Crystal record: Pt4PdNi (Cmmm)

This crystal was derived from Co4PdNi (Amm2; itself made from Co by substitution) by replacing Co by Pt.

We optimised the atoms and lattice with plane-wave r2SCAN in VASP, keeping the symmetry. We then ran SOGGA (VASP) on the result. For comparison we relaxed it with PBEsol (VASP) and the machine-learned potential MACE-MPA-0.

Computing times, on virtual CPUs of a shared Intel Xeon server
Method | k-points | One run
r2SCAN (VASP) | 15×10×15 | not given
PBEsol (VASP) | 15×10×15 | not given
SOGGA (VASP) | 15×10×15 | not given
MACE-MPA-0 | n/a | under 1 s on 1 CPU
PBEsol+DMFT (w2dynamics) | 14×8×14 | 19 min on 8 CPUs
One run is the wall time to compute the 6-atom cell from scratch, at fixed geometry with those k-points, plus any analysis of its bands, orbitals and charges, which differs between methods. DMFT's k-points and times are for primitive cells, which can have fewer atoms, and one run covers its bands and all the iterations of its loop.

A machine-learned potential finds that this structure, once disturbed, distorts and gains at least 47 meV per atom. r2SCAN tends to overstate a metal's moments. SOGGA is a GGA for solids, which keeps the gradient expansion to second order. The density of states is a broadened average over interpolated bands, and can be 20% or more from the value at the Fermi level itself. The spins were started parallel, and another order may lie lower.

Property | Method and value
Formation energy (eV/atom) | r2SCAN gives −0.019, PBEsol gives 0.031, MACE-MPA-0 gives 0.017
Spin moment per atom (μB) | r2SCAN gives 0.33, PBEsol gives 0.18, SOGGA gives 0.22
Volume per atom (Å³) | r2SCAN gives 14.94, PBEsol gives 14.47, MACE-MPA-0 gives 15.23
Density of states at E_F (states/eV per atom) | r2SCAN gives 0.84, PBEsol gives 1.27, SOGGA gives 1.31

It has no band gap in r2SCAN. Dynamical mean-field theory (PBEsol+DMFT in w2dynamics; U = 8.5 eV and J = 0.93 eV on Ni d; U = 5.1 eV and J = 0.7 eV on Pd d) describes the paramagnet at 600 K. Such results depend on U and J. The paramagnet is a metal whose quasiparticles are damped, so its mass enhancement is rough. It has a mass enhancement of 1.5 and unscreened d moments of up to 0.7 μB.

At 0 K, MACE-MPA-0 finds it unstable against strain.

The crystal is orthorhombic (Cmmm). Its primitive cell in POSCAR format:
Pt4PdNi
1.0
0 -2.7186 0
4.6791 0 0
0 1.3593 7.048
Pt Ni Pd
4 1 1
Direct
0.4181 0 0.8363
0.9269 0.5 0.8538
0.7485 0 0.4971
0.2398 0.5 0.4795
0.5833 0.5 0.1667
0.0833 0 0.1667